Computed properties of Ta3W2Mo (Cmmm)

The starting structure is a calculated one from the Alexandria database (agm005630614).

How was it computed?
Structure relaxed by r2SCAN in our DFT code. Relaxed separately: PBEsol (our DFT code), the machine-learned potential SevenNet-0 and the hybrid HSEsol (our DFT code).

Computing times, on virtual CPUs of a shared AMD EPYC server
Method | k-points | One run
r2SCAN (our DFT code) | 7×7×5 | 65 s on 2 CPUs
r2SCAN (VASP) | 7×7×5 | not given
PBEsol (our DFT code) | 7×7×5 | 59 s on 1 CPU
OFR2 (VASP) | 7×7×5 | not given
r2SCAN+SOC (our DFT code) | 7×7×5 | 59 s on 6 CPUs
HSEsol (our DFT code) | 7×7×5 | 71 s on 8 CPUs
HSE06 (our DFT code) | 7×7×5 | 80 s on 8 CPUs
SevenNet-0 | n/a | under 1 s on 1 CPU
One run is the wall time to compute the 12-atom cell from scratch, at fixed geometry with those k-points, plus any analysis of its bands, orbitals and charges, which differs between methods.

HSEsol tends to make a metal's bands too wide and its moments too large, so a GGA is often nearer to measurement. HSEsol is HSE06's screened hybrid on PBEsol in place of PBE. The density of states is a broadened average over interpolated bands, and can be 20% or more from the value at the Fermi level itself.

Where are the atoms?
{"space_group": "Cmmm (No. 65)", "abc_angstrom": [4.569, 13.646, 6.439], "angles": [90, 90, 90], "sites": [["Mo", "4j", 0, 0.1661, 0.5], ["Ta", "4k", 0, 0, 0.2505], ["Ta", "8n", 0, 0.333, 0.2511], ["W", "2b", 0, 0.5, 0], ["W", "2c", 0, 0.5, 0.5], ["W", "4i", 0, 0.1668, 0]]}

What does the calculation predict?
Property | Method and value
Formation energy (eV/atom) | r2SCAN gives −0.131, PBEsol gives −0.132, SevenNet-0 gives −0.231
Bulk modulus (GPa) | PBEsol gives 258, SevenNet-0 gives 244
Density of states within 0.4 eV of E_F (states/eV per atom) | r2SCAN gives 0.75, PBEsol gives 0.74, HSEsol gives 0.63
Shear modulus (GPa) | PBEsol gives 82, SevenNet-0 gives 45

What is known of its stability?
At 0 K, PBEsol finds no imaginary vibration at the zone centre.